Trigonal YGe2GaSe5 from first principles

This crystal was built from ScGe2SbTe5 (P3m1; itself made from Ge2Sb2Te5 by substitution) by replacing Sb by Ga, then replacing Te by Se, then replacing Sc by Y.

How was it computed?
Structure relaxed by rVV10 in our DFT code. Also run on that structure: the hybrid HSE06 (VASP).

Computing times, on virtual CPUs of a shared Intel Xeon (Granite Rapids) server
Method | k-points | One run
rVV10 (our DFT code) | 9×9×2 | 2.3 min on 1 CPU
HSE06 (VASP) | 5×5×1 | not given
One run is the wall time to compute the 9-atom cell from scratch, at fixed geometry with those k-points, plus any analysis of its bands, orbitals and charges, which differs between methods.

A machine-learned potential finds that this structure, once disturbed, distorts and gains at least 39 meV per atom. The HSE06 k-mesh misses a band edge, which was reached by a step of 0.13 eV along the rVV10 bands. The geometry comes from the rVV10 functional, which tends to make lattice constants too large, by up to about 3%.

Where are the atoms?
The crystal is trigonal (P3m1). Its primitive cell in POSCAR format:
YGe2GaSe5
1.0
-2.0101 -3.4817 0
4.0203 0 0
0 0 15.9668
Y Ge Ga Se
1 2 1 5
Direct
0 0 0.3265
0.3333 0.6667 0.0965
0.6667 0.3333 0.8863
0 0 0.6698
0 0 0.999
0.6667 0.3333 0.2102
0.3333 0.6667 0.7909
0.3333 0.6667 0.422
0.6667 0.3333 0.5988

Y has 6 Se at 2.78 to 2.97 Å; Ga has 6 Se at 2.58 to 3.02 Å; Ge has 6 Se at 2.78 to 2.95 Å.

What does the calculation predict?
Property | Method and value
Band gap (eV) | rVV10 gives 0.11, HSE06 gives 0.49
Formation energy (eV/atom) | rVV10 gives −0.712
Volume per atom (Å³) | rVV10 gives 24.83